Relaxed structures: SiGe

In SiGe, a fraction x of the Ge atoms was replaced by Sn. Every composition used one cell of 12 atoms with 6 of these sites, and the atoms and the lattice relaxed.

Si2SnGe (P31m), relaxed in r2SCAN:
{"group": "P31m", "cell": {"a": 7.045, "c": 6.723}, "sites": [["Ge", "1a", 0, 0, 0.7138], ["Ge", "2b", "1/3", "2/3", 0.2909], ["Si", "3c", 0, 0.6532, 0.1782], ["Si", "3c", 0, 0.6796, 0.8269], ["Sn", "1a", 0, 0, 0.3185], ["Sn", "2b", "1/3", "2/3", 0.6854]]}
